Relaxed structures: MgMnCu4Zn2

In MgMnCu4Zn2, every Zn atom was replaced by Al or Cd. Each began in the structure of MgMnCu4Zn2, and the atoms and the lattice relaxed within its symmetry.

MgMnCu4Zn2 (P4/mmm), spin-polarized, relaxed in vdW-DF2 (VASP):
{"group": "P4/mmm", "cell": {"a": 4.264, "c": 6.481}, "sites": [["Cu", "4i", 0, 0.5, 0.2586], ["Mg", "1a", 0, 0, 0], ["Mn", "1d", 0.5, 0.5, 0.5], ["Zn", "1b", 0, 0, 0.5], ["Zn", "1c", 0.5, 0.5, 0]]}

MgMnCu4Al2 (P4/mmm), spin-polarized, not the ground state, relaxed in PBEsol (VASP):
{"group": "P4/mmm", "cell": {"a": 4.22, "c": 5.882}, "sites": [["Al", "1b", 0, 0, 0.5], ["Al", "1c", 0.5, 0.5, 0], ["Cu", "4i", 0, 0.5, 0.2619], ["Mg", "1a", 0, 0, 0], ["Mn", "1d", 0.5, 0.5, 0.5]]}

MgMnCu4Cd2 (P4/mmm), spin-polarized, relaxed in PBEsol (VASP) (doubtful: two programs disagree under PBEsol):
{"group": "P4/mmm", "cell": {"a": 4.352, "c": 6.144}, "sites": [["Cd", "1b", 0, 0, 0.5], ["Cd", "1c", 0.5, 0.5, 0], ["Cu", "4i", 0, 0.5, 0.2623], ["Mg", "1a", 0, 0, 0], ["Mn", "1d", 0.5, 0.5, 0.5]]}

MgMnCu4Cd2 (P4/mmm), spin-polarized, relaxed in vdW-DF2 (VASP):
{"group": "P4/mmm", "cell": {"a": 4.495, "c": 6.645}, "sites": [["Cd", "1b", 0, 0, 0.5], ["Cd", "1c", 0.5, 0.5, 0], ["Cu", "4i", 0, 0.5, 0.2593], ["Mg", "1a", 0, 0, 0], ["Mn", "1d", 0.5, 0.5, 0.5]]}

MgMnCu4Al2 (P4/mmm), held on the lattice of MgMnCu4Zn2, spin-polarized, relaxed in r2SCAN (VASP):
{"group": "P4/mmm", "cell": {"a": 4.204, "c": 5.978}, "sites": [["Al", "1b", 0, 0, 0.5], ["Al", "1c", 0.5, 0.5, 0], ["Cu", "4i", 0, 0.5, 0.2579], ["Mg", "1a", 0, 0, 0], ["Mn", "1d", 0.5, 0.5, 0.5]]}

MgMnCu4Al2 (P4/mmm), held on the lattice of MgMnCu4Zn2, spin-polarized, relaxed in PBEsol (VASP):
{"group": "P4/mmm", "cell": {"a": 4.078, "c": 6.193}, "sites": [["Al", "1b", 0, 0, 0.5], ["Al", "1c", 0.5, 0.5, 0], ["Cu", "4i", 0, 0.5, 0.2591], ["Mg", "1a", 0, 0, 0], ["Mn", "1d", 0.5, 0.5, 0.5]]}
